Relaxed structures: UNi2As2

Films of UNi2As2 with (100) faces were cut to different thicknesses. Each has the bulk's composition, and bare surfaces. Indices refer to the conventional cell of the ordered crystal (P4/nmm). The in-plane lattice was held at the bulk's, and all atoms relaxed.

UNi2As2 (P4/nmm), spin-polarized, relaxed in PBEsol:
{"group": "P4/nmm", "origin": 2, "cell": {"a": 4.133, "c": 9.027}, "sites": [["As", "2b", 0.25, 0.75, 0.5], ["As", "2c", 0.25, 0.25, 0.8693], ["Ni", "2a", 0.25, 0.75, 0], ["Ni", "2c", 0.25, 0.25, 0.6174], ["U", "2c", 0.25, 0.25, 0.2473]]}

The (100) surface of UNi2As2 (P4/nmm), 4.1 Å film, spin-polarized, relaxed in PBEsol:
10
Lattice="4.1326 0 0 0 9.0269 0 0 0 15.0669" pbc="T T F"
As 0.002 4.729 6.114
As 2.068 1.164 6.252
Ni 2.068 3.553 6.623
Ni 0.002 0.205 6.88
U 2.068 6.519 7.081
U 0.002 2.508 7.986
Ni 2.068 8.822 8.187
Ni 0.002 5.474 8.444
As 0.002 7.863 8.815
As 2.068 4.298 8.953

The (100) surface of UNi2As2 (P4/nmm), 6.2 Å film, spin-polarized, relaxed in PBEsol:
15
Lattice="4.1326 0 0 0 9.0269 0 0 0 17.1338" pbc="T T F"
As 0.002 4.647 6.168
As 2.068 1.183 6.449
Ni 2.068 3.525 6.473
U 2.068 6.693 6.747
Ni 0.002 0.152 6.907
Ni 2.068 0.018 8.567
U 0.002 2.282 8.567
As 2.068 4.38 8.567
Ni 0.002 5.326 8.567
As 0.002 7.639 8.567
Ni 0.002 0.152 10.227
U 2.068 6.693 10.387
As 2.068 1.183 10.685
Ni 2.068 3.525 10.661
As 0.002 4.647 10.966

The (100) surface of UNi2As2 (P4/nmm), 8.3 Å film, spin-polarized, relaxed in PBEsol:
20
Lattice="4.1326 0 0 0 9.0269 0 0 0 19.2007" pbc="T T F"
As 0.001 4.673 6.125
As 2.067 1.134 6.383
Ni 2.067 3.499 6.499
U 2.067 6.752 6.814
Ni 0.001 0.108 6.912
U 0.002 2.334 8.384
Ni 0.002 5.499 8.406
Ni 2.066 8.967 8.457
As 2.068 4.455 8.594
As 0 7.77 8.793
As 2.071 1.257 10.408
As 0.002 4.572 10.607
Ni 0.005 0.06 10.744
Ni 2.069 3.528 10.795
U 2.069 6.692 10.817
Ni 2.07 8.919 12.289
U 0.003 2.275 12.387
Ni 0.004 5.528 12.701
As 0.004 7.893 12.818
As 2.07 4.354 13.076
